Relaxed structures: In2AlN3

The amount of Ge in In2AlN3 was varied, by putting it in place of one N atom (next to 4 In) in cells of 24 and 12 atoms. In each cell the atoms and the lattice relaxed.

Ge substituting for N (next to 4 In) in In2AlN3 (P3m1), 8.33% Ge, relaxed in r2SCAN (VASP):
{"group": "P3m1", "cell": {"a": 6.821, "c": 8.672}, "sites": [["Al", "1c", "2/3", "1/3", 0.9806], ["Al", "3d", 0.1728, 0.3455, 0.9986], ["Ge", "1a", 0, 0, 0.4516], ["In", "1a", 0, 0, 0.7347], ["In", "1b", "1/3", "2/3", 0.3267], ["In", "3d", 0.0005, 0.5002, 0.6706], ["In", "3d", 0.3537, 0.1769, 0.3013], ["N", "1b", "1/3", "2/3", 0.0719], ["N", "1c", "2/3", "1/3", 0.7648], ["N", "3d", 0.1757, 0.3514, 0.7849], ["N", "3d", 0.34, 0.17, 0.0499], ["N", "3d", 0.5011, 0.0021, 0.418]]}

Ge substituting for N (next to 4 In) in In2AlN3 (P3m1), 8.33% Ge, relaxed in PBEsol (Quantum ESPRESSO):
{"group": "P3m1", "cell": {"a": 6.792, "c": 8.645}, "sites": [["Al", "1c", "2/3", "1/3", 0.9804], ["Al", "3d", 0.1728, 0.3456, 0.9995], ["Ge", "1a", 0, 0, 0.4542], ["In", "1a", 0, 0, 0.7379], ["In", "1b", "1/3", "2/3", 0.3272], ["In", "3d", 0.0004, 0.5002, 0.6694], ["In", "3d", 0.3533, 0.1767, 0.3007], ["N", "1b", "1/3", "2/3", 0.0734], ["N", "1c", "2/3", "1/3", 0.7633], ["N", "3d", 0.1762, 0.3524, 0.7841], ["N", "3d", 0.3397, 0.1698, 0.0499], ["N", "3d", 0.5012, 0.0024, 0.4176]]}

Ge substituting for N (next to 4 In) in In2AlN3 (P3m1), 16.7% Ge, spin-polarized, relaxed in r2SCAN (VASP):
12
Lattice="3.3395 0 0 -1.6698 2.8921 0 0 0 18.9359" pbc="T T T"
In 0 1.928 2.144
Ge 1.67 0.964 4.34
In 1.67 0.964 7.132
N 0 0 8.018
Al 0 0 9.88
N 0 1.928 10.423
In 0 1.928 12.612
N 1.67 0.964 13.473
In 1.67 0.964 15.612
N 0 0 16.469
Al 0 0 18.326
N 0 1.928 18.856

Ge substituting for N (next to 4 In) in In2AlN3 (P3m1), 16.7% Ge, spin-polarized, relaxed in PBEsol (Quantum ESPRESSO):
12
Lattice="3.3299 0 0 -1.6649 2.8838 0 0 0 18.8629" pbc="T T T"
In 0 1.923 2.134
Ge 1.665 0.961 4.317
In 1.665 0.961 7.103
N 0 0 7.977
Al 0 0 9.848
N 0 1.923 10.388
In 0 1.923 12.567
N 1.665 0.961 13.421
In 1.665 0.961 15.548
N 0 0 16.399
Al 0 0 18.261
N 0 1.923 18.793
